Relaxed structures from a DFT study of interstitial Ni in BN (P63/mmc)

They can include metastable forms and reference structures, such as a clean host or a free molecule. Learned potentials proposed many of the starting structures, and made any amorphous part.

A periodic cell (B48N48Ni, charge +2, net moment 2 μB), relaxed in r2SCAN+rVV10 with forces of up to 0.23 eV/Å left:
97
Lattice="3.7508 -6.4965 6.5286 -7.5016 0 6.5286 -5.001 -8.662 0" pbc="T T T"
B -2.478 -7.207 1.632
N -2.502 -5.776 1.632
B -1.246 -5.054 1.619
N -1.25 -3.606 1.63
B 0.002 -2.911 1.627
N -6.24 -7.946 1.653
N -3.762 -7.946 1.656
N -5.001 -5.762 1.724
B -3.745 -5.044 1.676
N -3.752 -3.608 1.666
B -2.506 -2.895 1.675
N -2.51 -1.448 1.723
N 0.001 -1.431 1.654
B -3.714 -9.404 1.781
B -5.001 -7.177 1.784
B -1.284 -0.741 1.782
N 1.238 -5.045 4.805
B -3.761 -12.26 4.866
N -2.502 -11.551 4.903
N -5.004 -11.545 4.887
B -7.5 -10.109 4.91
B -5.004 -10.102 4.907
B -2.502 -10.101 4.916
N -8.754 -9.381 4.901
N -6.254 -9.382 4.893
N -3.751 -9.384 4.898
N -1.251 -9.382 4.92
B -8.74 -7.939 4.859
B -6.248 -7.94 4.9
B -3.75 -7.94 4.911
B -1.256 -7.939 4.912
N -7.498 -7.218 4.872
N -5 -7.218 4.891
N -2.501 -7.218 4.904
N 0.002 -7.216 4.899
B -7.502 -5.775 4.867
B -4.999 -5.774 4.899
B -2.505 -5.775 4.905
B -0.016 -5.772 4.862
N -6.252 -5.055 4.876
N -3.752 -5.051 4.906
N -1.255 -5.051 4.889
B -6.246 -3.621 4.857
B -3.749 -3.611 4.91
B -1.253 -3.608 4.897
N -5.005 -2.883 4.9
N -2.503 -2.887 4.911
B -4.981 -1.454 4.899
Ni 3.75 -6.495 6.526
N -6.25 -12.271 8.143
B -5.005 -11.544 8.144
N -5 -10.104 8.148
B -6.249 -9.384 8.149
B -7.495 -7.217 8.143
B -5.004 -7.216 8.143
N -7.503 -5.774 8.134
B -6.251 -5.057 8.139
B -3.749 -5.053 8.146
B -1.254 -5.048 8.144
N -6.251 -3.607 8.149
B -3.772 -13.702 8.153
N -3.75 -12.272 8.154
B -7.498 -11.549 8.155
B -2.507 -11.538 8.196
N -9.991 -10.111 8.246
N -7.5 -10.106 8.164
N -2.501 -10.104 8.178
B -8.738 -9.384 8.19
B -3.752 -9.381 8.156
B -1.253 -9.381 8.188
N -8.753 -7.939 8.155
N -6.252 -7.94 8.15
N -3.755 -7.938 8.164
N -1.253 -7.938 8.183
B -2.505 -7.218 8.155
B -0.011 -7.217 8.195
N -5.001 -5.772 8.156
N -2.5 -5.776 8.161
N 0.001 -5.775 8.153
N -3.749 -3.61 8.166
B -4.993 -2.897 8.186
B -7.468 -14.415 11.271
N -6.242 -13.709 11.332
N -3.751 -9.395 11.33
B -3.752 -7.98 11.27
B -5.038 -5.752 11.271
N -8.753 -13.725 11.399
B -6.247 -12.262 11.38
B -8.754 -12.245 11.426
N -7.502 -11.55 11.425
N -5.002 -11.547 11.389
B -7.508 -10.102 11.435
B -5.007 -10.112 11.378
N -6.252 -9.382 11.423
B -6.273 -7.95 11.422
N -4.991 -7.21 11.397
N -2.514 -7.21 11.399

A periodic cell (B48N48Ni, charge +4), relaxed in r2SCAN+rVV10 with forces of up to 0.12 eV/Å left:
97
Lattice="3.7508 -6.4965 6.5286 -7.5016 0 6.5286 -5.001 -8.662 0" pbc="T T T"
Ni -5.002 -8.664 0.016
N -3.771 -7.957 1.587
B -2.477 -7.209 1.561
N -2.504 -5.781 1.589
B -1.246 -5.059 1.602
N -1.25 -3.612 1.625
B 0.001 -2.919 1.614
N -0.001 -1.434 1.647
N -6.241 -7.948 1.656
N -5.001 -5.766 1.719
B -3.746 -5.048 1.659
N -3.75 -3.614 1.669
B -2.507 -2.9 1.681
N -2.512 -1.454 1.742
B -3.71 -9.418 1.76
B -5.003 -7.174 1.767
B -1.292 -0.748 1.786
N 1.235 -5.043 4.844
B -3.763 -12.257 4.89
N -5.006 -11.546 4.898
N -2.502 -11.55 4.931
B -7.501 -10.107 4.903
B -5.003 -10.103 4.898
B -2.503 -10.1 4.927
N -8.756 -9.382 4.909
N -6.253 -9.384 4.87
N -3.751 -9.384 4.883
B -8.74 -7.94 4.861
B -6.25 -7.942 4.882
B -3.749 -7.94 4.903
B -1.256 -7.939 4.95
N -7.501 -7.22 4.863
N -5 -7.22 4.87
N -2.5 -7.219 4.918
B -7.502 -5.777 4.868
B -4.999 -5.778 4.892
B -2.506 -5.776 4.919
B -0.017 -5.77 4.91
N -6.251 -5.055 4.874
N -3.753 -5.054 4.909
N -1.256 -5.051 4.915
B -6.248 -3.622 4.87
B -3.75 -3.614 4.915
B -1.255 -3.608 4.91
N -5.006 -2.886 4.914
N -2.507 -2.885 4.914
B -4.978 -1.457 4.924
N -1.249 -9.383 4.953
N 0.004 -7.214 4.972
B -6.245 -9.384 8.147
N -8.756 -7.946 8.106
N -6.251 -7.941 8.144
B -7.496 -7.222 8.12
N -7.501 -5.778 8.119
B -6.249 -5.059 8.142
N -6.25 -3.609 8.147
B -3.779 -13.704 8.154
N -6.247 -12.274 8.152
N -3.747 -12.276 8.157
B -7.499 -11.551 8.159
B -5.003 -11.547 8.152
B -2.505 -11.539 8.201
N -9.988 -10.115 8.241
N -7.495 -10.109 8.156
N -5 -10.107 8.154
N -2.501 -10.106 8.193
B -8.736 -9.39 8.169
B -3.753 -9.384 8.171
B -1.25 -9.386 8.204
N -3.75 -7.942 8.189
N -1.252 -7.943 8.207
B -5 -7.222 8.156
B -2.501 -7.219 8.181
B -0.014 -7.221 8.217
N -5.002 -5.778 8.175
N -2.502 -5.777 8.19
N -0.001 -5.778 8.166
B -3.751 -5.056 8.163
B -1.255 -5.053 8.164
N -3.747 -3.613 8.17
B -4.99 -2.901 8.187
B -7.464 -14.411 11.304
N -6.243 -13.707 11.344
B -3.749 -7.987 11.319
B -5.045 -5.742 11.33
N -8.754 -13.726 11.444
B -6.246 -12.26 11.404
N -5.001 -11.549 11.409
B -5.008 -10.115 11.419
N -3.753 -9.396 11.357
N -2.514 -7.21 11.431
B -8.753 -12.24 11.472
N -7.502 -11.548 11.461
B -7.504 -10.101 11.478
N -6.247 -9.378 11.492
B -6.274 -7.951 11.522
N -4.98 -7.203 11.501

A periodic cell (B48N48Ni, charge +4, net moment 2 μB), relaxed in r2SCAN+rVV10 with forces of up to 0.15 eV/Å left:
97
Lattice="3.7508 -6.4965 6.5286 -7.5016 0 6.5286 -5.001 -8.662 0" pbc="T T T"
B -2.484 -7.207 1.625
N -2.503 -5.776 1.621
B -1.249 -5.054 1.602
N -1.251 -3.609 1.614
B -0.001 -2.911 1.609
N 0 -1.433 1.64
N -6.241 -7.947 1.653
N -3.762 -7.948 1.662
N -5.002 -5.763 1.73
B -3.748 -5.043 1.673
N -3.752 -3.608 1.67
B -2.505 -2.893 1.671
N -2.511 -1.448 1.73
B -3.717 -9.404 1.773
B -5.001 -7.179 1.78
B -1.282 -0.742 1.775
B -8.745 -7.938 4.845
N 1.238 -5.044 4.805
B -6.249 -3.617 4.849
B -3.757 -12.26 4.869
N -5.006 -11.547 4.883
N -2.502 -11.548 4.918
B -7.504 -10.107 4.893
B -5.002 -10.104 4.901
B -2.499 -10.102 4.928
N -8.756 -9.382 4.886
N -6.253 -9.384 4.881
N -3.751 -9.383 4.905
N -1.25 -9.383 4.938
B -6.251 -7.939 4.886
B -3.751 -7.939 4.912
B -1.253 -7.942 4.924
N -7.499 -7.219 4.857
N -5.001 -7.22 4.886
N -2.501 -7.219 4.912
N 0.001 -7.216 4.907
B -7.501 -5.775 4.855
B -5.002 -5.776 4.887
B -2.504 -5.775 4.901
B -0.012 -5.772 4.862
N -6.25 -5.055 4.864
N -3.752 -5.053 4.896
N -1.255 -5.051 4.885
B -3.752 -3.611 4.897
B -1.255 -3.608 4.886
N -5.003 -2.886 4.891
N -2.504 -2.886 4.896
B -4.986 -1.455 4.892
N -8.755 -7.942 8.146
N -6.253 -7.938 8.142
B -7.501 -7.215 8.13
B -5.003 -7.217 8.143
N -7.503 -5.775 8.116
B -6.254 -5.055 8.126
N -6.251 -3.608 8.135
B -3.767 -13.701 8.161
N -6.248 -12.27 8.158
N -3.748 -12.27 8.162
B -7.498 -11.548 8.168
B -5 -11.546 8.158
B -2.503 -11.537 8.205
N -9.991 -10.113 8.247
N -7.497 -10.105 8.168
N -5 -10.104 8.159
N -2.503 -10.1 8.191
B -8.741 -9.386 8.191
B -6.248 -9.382 8.153
B -3.751 -9.38 8.167
B -1.251 -9.381 8.199
N -3.753 -7.936 8.169
N -1.255 -7.937 8.198
B -2.502 -7.217 8.168
B -0.009 -7.218 8.209
N -5.002 -5.773 8.15
N -2.499 -5.772 8.174
N 0.004 -5.774 8.168
B -3.75 -5.053 8.153
B -1.248 -5.049 8.161
N -3.747 -3.611 8.171
B -4.995 -2.897 8.184
B -7.47 -14.415 11.277
N -6.243 -13.707 11.323
N -3.751 -9.393 11.323
B -3.752 -7.977 11.272
B -5.036 -5.752 11.279
N -8.753 -13.724 11.412
B -6.248 -12.262 11.383
B -8.753 -12.246 11.445
N -7.504 -11.548 11.44
N -5 -11.549 11.384
B -5.005 -10.114 11.38
N -6.249 -9.38 11.432
B -6.27 -7.949 11.428
N -4.991 -7.209 11.39
N -2.512 -7.209 11.399
B -7.503 -10.103 11.452
Ni -3.751 -6.496 13.054

A periodic cell (B48N48Ni), relaxed in r2SCAN+rVV10 with forces of up to 0.10 eV/Å left:
97
Lattice="3.7508 -6.4965 6.5286 -7.5016 0 6.5286 -5.001 -8.662 0" pbc="T T T"
N -4.993 -5.769 1.647
B -3.731 -9.377 1.741
B -4.983 -7.207 1.72
B -2.485 -7.21 1.69
N -2.489 -5.769 1.666
B -3.741 -5.05 1.661
B -1.24 -5.045 1.659
N -3.748 -3.611 1.685
N -1.242 -3.602 1.71
B 0.011 -2.888 1.709
N -6.24 -7.94 1.769
N -3.733 -7.931 1.761
B -2.502 -2.892 1.766
N 0.011 -1.438 1.796
B -1.274 -0.744 1.839
N -2.523 -1.46 1.889
B -3.752 -12.263 4.833
N -2.495 -11.545 4.841
B 0 -5.764 4.84
N 1.237 -5.035 4.773
B -4.99 -1.44 4.832
N -5 -11.541 4.891
B -7.496 -10.105 4.918
B -4.997 -10.101 4.92
B -2.494 -10.104 4.892
N -8.742 -9.381 4.887
N -6.246 -9.38 4.934
N -3.744 -9.382 4.919
N -1.244 -9.379 4.899
B -8.743 -7.939 4.875
B -6.245 -7.938 4.929
B -3.744 -7.939 4.924
B -1.245 -7.935 4.899
N -7.494 -7.217 4.908
N -4.994 -7.218 4.926
N -2.495 -7.215 4.915
N 0.005 -7.212 4.863
B -7.497 -5.774 4.9
B -4.996 -5.775 4.917
B -2.498 -5.772 4.909
N -6.245 -5.055 4.902
N -3.747 -5.051 4.915
N -1.251 -5.048 4.886
B -6.244 -3.612 4.877
B -3.748 -3.607 4.908
B -1.248 -3.605 4.902
N -4.995 -2.885 4.877
N -2.497 -2.886 4.922
Ni 3.03 -6.754 6.525
N -6.243 -12.268 8.129
B -7.492 -11.543 8.127
B -4.994 -11.544 8.134
N -7.492 -10.099 8.137
N -4.993 -10.101 8.127
N -2.494 -10.105 8.145
B -6.242 -9.377 8.13
B -3.743 -9.38 8.131
N -6.24 -7.933 8.13
N -3.743 -7.937 8.121
B -7.489 -7.211 8.149
B -4.99 -7.211 8.12
B -2.494 -7.215 8.143
N -4.992 -5.768 8.116
N -2.492 -5.771 8.129
B -6.241 -5.047 8.141
B -3.741 -5.046 8.122
N -3.742 -3.602 8.123
B -3.751 -13.71 8.209
N -3.744 -12.272 8.15
B -2.494 -11.547 8.155
N -9.99 -10.098 8.189
B -8.739 -9.375 8.166
B -1.246 -9.383 8.184
N -8.739 -7.932 8.179
N -1.248 -7.94 8.189
N -7.492 -5.767 8.15
N 0.007 -5.775 8.214
B -1.242 -5.05 8.151
N -6.241 -3.602 8.163
B -4.99 -2.88 8.156
B -0.002 -7.222 8.276
N -8.734 -13.698 11.222
N -4.994 -7.219 11.231
B -7.486 -14.427 11.269
B -8.741 -12.263 11.32
B -3.732 -7.945 11.337
N -2.478 -7.212 11.259
B -5.004 -5.75 11.327
N -6.239 -13.71 11.351
B -6.244 -12.268 11.381
N -7.491 -11.542 11.375
N -4.995 -11.547 11.414
B -7.496 -10.102 11.41
B -4.992 -10.104 11.403
N -6.245 -9.381 11.409
N -3.74 -9.393 11.382
B -6.255 -7.942 11.365

A periodic cell (B48N48Ni, charge -2), relaxed in r2SCAN+rVV10 with forces of up to 0.15 eV/Å left:
97
Lattice="3.7508 -6.4965 6.5286 -7.5016 0 6.5286 -5.001 -8.662 0" pbc="T T T"
B -3.81 -9.38 1.676
B -2.506 -7.215 1.75
N -2.495 -5.766 1.725
B -3.745 -5.044 1.728
B -1.244 -5.044 1.713
N -3.747 -3.606 1.694
B -1.211 -0.756 1.698
N -4.998 -5.754 1.77
N -1.242 -3.611 1.8
B -2.494 -2.881 1.762
N -2.511 -1.456 1.787
N -6.241 -7.921 1.904
N -3.739 -7.916 1.906
B -4.993 -7.199 1.88
B 0.014 -2.88 1.908
N 0.019 -1.482 2.161
B -5.007 -1.423 4.742
N -8.74 -9.376 4.821
B -8.744 -7.934 4.822
N -0.009 -7.216 4.791
B -3.747 -12.285 4.927
N -2.496 -11.552 4.895
B -7.498 -10.099 4.9
B -4.999 -10.108 4.931
B -2.499 -10.108 4.918
N -1.251 -9.383 4.876
B -6.248 -7.938 4.94
B -1.248 -7.936 4.88
N -7.495 -7.212 4.91
B -7.5 -5.767 4.9
B -5.003 -5.771 4.941
B -2.503 -5.771 4.941
B 0.005 -5.774 4.871
N -1.252 -5.051 4.934
N 1.251 -5.057 4.882
N -6.249 -5.048 4.915
N -3.752 -5.046 4.938
B -6.266 -3.592 4.877
B -3.76 -3.596 4.911
N -5.002 -2.876 4.86
N -2.499 -2.884 4.926
N -4.997 -11.555 4.986
N -6.248 -9.379 4.959
N -3.747 -9.384 4.97
B -3.747 -7.942 4.96
N -4.997 -7.216 4.963
N -2.5 -7.214 4.952
B -1.248 -3.607 4.954
Ni 3.395 -6.776 6.561
N -6.246 -12.268 8.113
B -7.5 -11.544 8.092
B -4.995 -11.543 8.141
N -10.016 -10.099 8.12
N -7.507 -10.101 8.081
N -5 -10.1 8.113
B -8.771 -9.381 8.104
B -6.254 -9.378 8.08
B -3.748 -9.374 8.122
N -8.754 -7.935 8.143
N -6.252 -7.939 8.057
N -3.745 -7.935 8.076
N -1.244 -7.937 8.122
B -7.502 -7.216 8.12
B -4.997 -7.215 8.11
B -2.494 -7.216 8.104
N -4.994 -5.771 8.089
N -2.492 -5.77 8.082
B -1.236 -5.054 8.121
B -3.746 -5.048 8.097
N -3.748 -3.603 8.096
N -3.746 -12.263 8.211
B -2.495 -11.539 8.219
N -2.498 -10.097 8.153
B -1.243 -9.378 8.165
B 0.017 -7.225 8.204
N -7.496 -5.773 8.179
N 0.013 -5.772 8.18
B -6.242 -5.048 8.167
N -6.244 -3.614 8.249
B -5.005 -2.875 8.153
B -3.731 -13.713 8.273
N -5.039 -7.229 10.923
B -7.479 -14.436 11.145
N -2.473 -7.205 11.095
N -8.732 -13.705 11.166
B -6.246 -7.929 11.165
N -6.232 -13.703 11.259
B -8.744 -12.28 11.313
B -6.244 -12.266 11.332
N -7.496 -11.545 11.345
N -6.254 -9.381 11.298
B -4.986 -5.818 11.334
N -4.997 -11.543 11.386
B -7.493 -10.1 11.36
B -4.989 -10.09 11.355
N -3.752 -9.383 11.381
B -3.779 -7.884 11.499

A periodic cell (B48N48Ni, charge +1, net moment 1 μB), relaxed in r2SCAN+rVV10 with forces of up to 0.12 eV/Å left:
97
Lattice="3.7508 -6.4965 6.5286 -7.5016 0 6.5286 -5.001 -8.662 0" pbc="T T T"
B -1.245 -5.053 1.622
N -1.247 -3.605 1.605
B 0.002 -2.899 1.583
N 0.001 -1.425 1.623
B -3.72 -9.384 1.745
B -2.484 -7.21 1.722
N -4.998 -5.766 1.744
N -2.496 -5.773 1.682
B -3.745 -5.049 1.697
N -3.749 -3.61 1.663
B -2.503 -2.892 1.66
N -2.511 -1.449 1.721
N -6.25 -7.937 1.791
N -3.742 -7.937 1.809
B -4.993 -7.195 1.823
B -1.279 -0.73 1.768
N -0.001 -7.215 4.847
B -0.01 -5.771 4.832
N 1.24 -5.045 4.791
B -6.246 -3.613 4.842
N -4.999 -2.885 4.848
B -4.987 -1.449 4.815
B -3.756 -12.264 4.875
N -5.001 -11.546 4.89
N -2.5 -11.55 4.929
B -7.497 -10.105 4.898
B -5.001 -10.103 4.923
B -2.501 -10.1 4.935
N -8.749 -9.383 4.869
N -6.249 -9.381 4.915
N -3.751 -9.382 4.927
N -1.251 -9.381 4.924
B -8.742 -7.941 4.876
B -6.249 -7.937 4.922
B -3.749 -7.937 4.93
B -1.254 -7.937 4.9
N -7.499 -7.215 4.905
N -4.999 -7.216 4.924
N -2.5 -7.213 4.916
B -7.5 -5.773 4.895
B -5 -5.773 4.911
B -2.503 -5.77 4.902
N -6.251 -5.051 4.889
N -3.752 -5.05 4.906
N -1.252 -5.05 4.875
B -3.748 -3.609 4.886
B -1.252 -3.606 4.887
N -2.5 -2.885 4.894
Ni 3.601 -6.497 6.525
B -7.499 -11.55 8.145
N -5 -10.107 8.146
B -6.248 -9.383 8.141
B -3.75 -9.385 8.148
N -6.25 -7.94 8.13
N -3.751 -7.942 8.132
B -7.497 -7.219 8.146
B -5 -7.22 8.117
B -2.502 -7.22 8.141
N -7.499 -5.774 8.126
N -5 -5.774 8.115
N -2.499 -5.777 8.141
B -6.249 -5.054 8.105
B -3.748 -5.054 8.117
N -6.25 -3.605 8.101
N -3.75 -3.611 8.134
B -4.995 -2.889 8.139
B -3.765 -13.705 8.243
N -6.25 -12.272 8.154
N -3.75 -12.271 8.206
B -5.002 -11.547 8.166
B -2.502 -11.544 8.219
N -9.992 -10.108 8.205
N -7.497 -10.107 8.155
N -2.499 -10.106 8.177
B -8.739 -9.383 8.188
B -1.25 -9.385 8.18
N -8.749 -7.94 8.194
N -1.252 -7.942 8.172
B -0.009 -7.22 8.211
N 0 -5.776 8.203
B -1.251 -5.051 8.161
B -3.745 -7.963 11.234
B -7.472 -14.433 11.316
N -3.75 -9.392 11.319
B -6.267 -7.948 11.336
N -5.001 -7.221 11.252
N -2.494 -7.218 11.26
B -5.031 -5.766 11.276
N -8.753 -13.73 11.427
N -6.241 -13.709 11.387
B -6.248 -12.266 11.428
N -5.001 -11.547 11.419
B -7.506 -10.103 11.44
B -5.004 -10.108 11.375
N -6.253 -9.383 11.387
B -8.754 -12.257 11.467
N -7.504 -11.551 11.464

A periodic cell (B48N48Ni, charge +1, net moment 1 μB), relaxed in r2SCAN+rVV10 with forces of up to 0.18 eV/Å left:
97
Lattice="3.7508 -6.4965 6.5286 -7.5016 0 6.5286 -5.001 -8.662 0" pbc="T T T"
B -2.483 -7.209 1.626
N -2.504 -5.774 1.636
B -1.248 -5.052 1.633
N -3.76 -7.947 1.656
N -5.003 -5.765 1.72
B -3.751 -5.045 1.668
N -3.753 -3.607 1.654
N -1.252 -3.608 1.664
B -2.505 -2.889 1.683
B -0.001 -2.903 1.706
N -2.506 -1.445 1.731
B -3.73 -9.408 1.77
N -6.255 -7.937 1.81
B -5.01 -7.191 1.775
N 0 -1.45 1.804
B -1.268 -0.732 1.819
N 1.239 -5.045 4.812
B -6.249 -3.618 4.849
B -4.988 -1.448 4.815
B -3.761 -12.262 4.863
N -2.503 -11.552 4.875
N -5.006 -11.545 4.908
B -7.503 -10.107 4.909
B -5.004 -10.102 4.926
B -2.502 -10.107 4.91
N -8.753 -9.381 4.871
N -6.254 -9.384 4.923
N -3.75 -9.385 4.921
N -1.252 -9.385 4.912
B -8.747 -7.938 4.854
B -6.25 -7.941 4.92
B -3.752 -7.942 4.927
B -1.254 -7.943 4.91
N -7.5 -7.219 4.896
N -5 -7.218 4.918
N -2.501 -7.219 4.911
N -0.001 -7.213 4.897
B -7.501 -5.776 4.885
B -5 -5.775 4.911
B -2.506 -5.776 4.911
B -0.012 -5.769 4.871
N -6.251 -5.056 4.892
N -1.257 -5.051 4.9
N -3.752 -5.05 4.911
B -3.754 -3.608 4.9
B -1.256 -3.607 4.908
N -5.006 -2.885 4.864
N -2.505 -2.887 4.912
Ni 3.75 -6.495 6.527
N -6.248 -12.27 8.142
B -7.497 -11.549 8.145
N -5 -10.106 8.143
B -6.247 -9.382 8.142
B -3.752 -9.38 8.143
N -6.252 -7.939 8.142
N -3.754 -7.937 8.135
B -7.498 -7.213 8.144
B -5.002 -7.214 8.127
B -2.503 -7.216 8.134
N -7.502 -5.771 8.142
N -5.002 -5.771 8.133
N -2.499 -5.773 8.13
B -6.25 -5.051 8.143
B -3.749 -5.054 8.127
B -1.251 -5.05 8.144
N -3.746 -3.611 8.146
B -3.764 -13.708 8.239
N -3.748 -12.272 8.19
B -4.999 -11.547 8.154
B -2.504 -11.539 8.205
N -9.992 -10.112 8.241
N -7.496 -10.106 8.153
N -2.502 -10.102 8.162
B -8.741 -9.387 8.182
B -1.253 -9.38 8.169
N -8.751 -7.943 8.157
N -1.252 -7.937 8.158
B -0.006 -7.218 8.2
N 0 -5.774 8.183
N -6.25 -3.606 8.178
B -4.992 -2.895 8.19
B -7.485 -14.425 11.235
N -8.753 -13.706 11.249
N -2.497 -7.22 11.244
N -6.247 -13.712 11.323
B -8.752 -12.253 11.347
N -3.749 -9.391 11.334
B -3.743 -7.965 11.279
B -5.023 -5.749 11.283
B -6.248 -12.268 11.37
N -7.5 -11.548 11.389
N -5.001 -11.549 11.4
B -7.505 -10.104 11.421
B -5.001 -10.111 11.386
N -6.249 -9.383 11.418
B -6.269 -7.948 11.428
N -4.994 -7.209 11.398

A periodic cell (B48N48Ni, charge +1, net moment 1 μB), relaxed in r2SCAN+rVV10 with forces of up to 0.20 eV/Å left:
97
Lattice="3.7508 -6.4965 6.5286 -7.5016 0 6.5286 -5.001 -8.662 0" pbc="T T T"
B -3.743 -9.391 1.625
N -6.244 -7.945 1.62
N -3.738 -7.947 1.62
B -4.991 -7.227 1.621
B -2.49 -7.223 1.624
N -4.987 -5.784 1.643
N -2.488 -5.782 1.619
B -3.738 -5.059 1.637
B -1.241 -5.057 1.623
N -1.24 -3.615 1.624
B -2.489 -2.891 1.632
B 0.008 -2.891 1.626
N -2.494 -1.447 1.63
N 0.007 -1.447 1.626
B -1.243 -0.726 1.616
N -3.738 -3.615 1.655
B -6.278 -7.914 4.743
N -5.011 -7.199 4.691
N -5.01 -11.554 4.827
B -5.017 -10.128 4.789
N -6.261 -9.373 4.811
B -3.749 -7.911 4.774
N -7.521 -7.208 4.829
N -2.504 -7.209 4.837
B -5.011 -5.752 4.804
B -3.759 -12.275 4.891
N -2.514 -11.544 4.932
B -7.526 -10.106 4.873
B -2.504 -10.108 4.939
N -8.762 -9.38 4.91
N -3.776 -9.37 4.898
B -8.769 -7.935 4.894
B -1.256 -7.936 4.91
N -0.009 -7.215 4.928
B -7.517 -5.763 4.883
B -2.508 -5.764 4.855
B -0.009 -5.772 4.907
N 1.241 -5.051 4.915
N -6.262 -5.047 4.881
N -3.759 -5.045 4.86
N -1.258 -5.049 4.883
B -6.261 -3.604 4.935
B -3.761 -3.602 4.902
B -1.263 -3.61 4.861
N -5.01 -2.884 4.936
N -2.508 -2.881 4.887
B -5.014 -1.442 4.941
N -1.267 -9.38 4.951
Ni -5.057 -8.717 6.567
B -3.742 -13.723 8.173
N -3.742 -12.28 8.228
B -2.485 -11.566 8.236
N -9.994 -10.112 8.191
B -8.747 -9.394 8.227
B -1.232 -9.393 8.232
N -6.227 -7.96 8.206
N -8.737 -7.949 8.178
N -1.241 -7.949 8.211
B -7.501 -7.219 8.172
B -2.476 -7.22 8.234
B 0.01 -7.223 8.174
N -7.487 -5.783 8.164
N -4.99 -5.775 8.242
N -2.492 -5.784 8.209
N 0.008 -5.781 8.172
B -6.241 -5.052 8.191
B -3.737 -5.056 8.224
B -1.239 -5.061 8.205
N -6.244 -3.614 8.172
N -3.742 -3.617 8.218
B -4.993 -2.895 8.194
N -6.243 -12.281 8.255
B -7.495 -11.563 8.27
B -4.99 -11.574 8.306
N -7.499 -10.119 8.316
N -2.481 -10.121 8.3
B -6.254 -9.419 8.348
N -3.739 -7.954 8.294
B -4.98 -7.201 8.288
N -4.988 -10.125 8.412
B -3.723 -9.412 8.371
B -7.514 -14.436 11.482
N -8.764 -13.713 11.479
N -6.264 -13.713 11.468
B -8.762 -12.271 11.482
B -6.265 -12.27 11.482
N -7.515 -11.547 11.495
N -5.015 -11.545 11.475
B -7.514 -10.105 11.493
B -5.012 -10.103 11.492
N -6.264 -9.382 11.493
N -3.761 -9.382 11.488
B -6.261 -7.939 11.485
B -3.761 -7.939 11.493
N -5.011 -7.217 11.479
N -2.511 -7.217 11.485
B -5.011 -5.774 11.472

A periodic cell (B48N48Ni, charge -1, net moment 1 μB), relaxed in r2SCAN+rVV10 with forces of up to 0.26 eV/Å left:
97
Lattice="3.7508 -6.4965 6.5286 -7.5016 0 6.5286 -5.001 -8.662 0" pbc="T T T"
B -3.722 -9.412 1.638
N -6.214 -7.969 1.592
N -3.718 -7.969 1.637
B -4.974 -7.25 1.595
N -4.972 -5.804 1.55
B -3.727 -5.081 1.604
B -1.225 -5.082 1.639
N -3.723 -3.637 1.607
N -1.221 -3.639 1.647
B -2.471 -2.914 1.632
B 0.028 -2.916 1.638
N -2.467 -1.475 1.614
N 0.031 -1.473 1.633
B -1.219 -0.741 1.615
B -2.47 -7.247 1.652
N -2.475 -5.805 1.651
B -3.766 -12.292 4.825
N -5.018 -11.574 4.825
N -2.513 -11.57 4.81
B -2.517 -10.127 4.83
N -3.769 -9.406 4.841
N -1.268 -9.402 4.848
N -2.52 -7.242 4.848
B -7.555 -5.817 4.836
B -5.034 -5.8 4.842
B -2.522 -5.798 4.848
B -0.017 -5.795 4.846
N -6.284 -5.086 4.818
N -3.776 -5.083 4.849
N -1.269 -5.078 4.837
N 1.234 -5.072 4.822
B -5.021 -10.132 4.864
N -6.271 -9.421 4.948
B -3.774 -7.961 4.852
B -1.268 -7.959 4.853
N -5.026 -7.246 4.873
N -0.017 -7.237 4.858
B -6.28 -3.648 4.876
B -3.774 -3.642 4.884
B -1.268 -3.637 4.854
N -5.027 -2.926 4.909
N -2.521 -2.925 4.895
B -7.52 -10.15 4.989
B -6.269 -7.977 4.987
B -5.021 -1.487 4.996
N -8.772 -9.454 5.126
B -8.766 -8.012 5.122
N -7.514 -7.262 5.126
N -3.71 -12.27 7.825
N -6.227 -12.269 7.896
B -4.965 -11.56 7.897
B -7.468 -11.57 8.026
B -2.474 -11.57 7.968
N -4.97 -10.12 8.004
N -2.469 -10.125 8.033
N 0.028 -5.815 7.974
B -3.721 -13.708 8.146
N -7.473 -10.126 8.099
B -6.22 -9.408 8.09
B -3.718 -9.404 8.054
B -1.223 -9.406 8.107
N -3.722 -7.962 8.114
N -1.223 -7.967 8.124
B -4.972 -7.244 8.136
B -2.47 -7.237 8.128
B 0.032 -7.249 8.086
N -4.974 -5.801 8.143
N -2.476 -5.798 8.137
B -3.719 -5.081 8.127
B -1.213 -5.054 8.124
N -3.722 -3.635 8.106
B -4.971 -2.918 8.144
N -9.973 -10.136 8.164
B -8.722 -9.412 8.154
N -8.722 -7.969 8.189
N -6.223 -7.966 8.15
B -7.472 -7.245 8.171
N -7.475 -5.804 8.178
B -6.225 -5.083 8.154
N -6.224 -3.64 8.156
Ni -4.899 -13.681 9.832
N -8.763 -13.734 11.394
B -8.763 -12.29 11.372
N -7.515 -11.567 11.405
B -7.517 -10.123 11.408
N -6.272 -9.394 11.448
N -3.769 -9.401 11.444
B -6.268 -7.958 11.409
B -3.765 -7.964 11.435
N -5.015 -7.235 11.409
B -5.016 -5.793 11.387
B -7.518 -14.463 11.483
B -6.26 -12.286 11.498
B -5.023 -10.124 11.518
N -2.514 -7.243 11.479
N -6.264 -13.742 11.592
N -5.027 -11.545 11.615
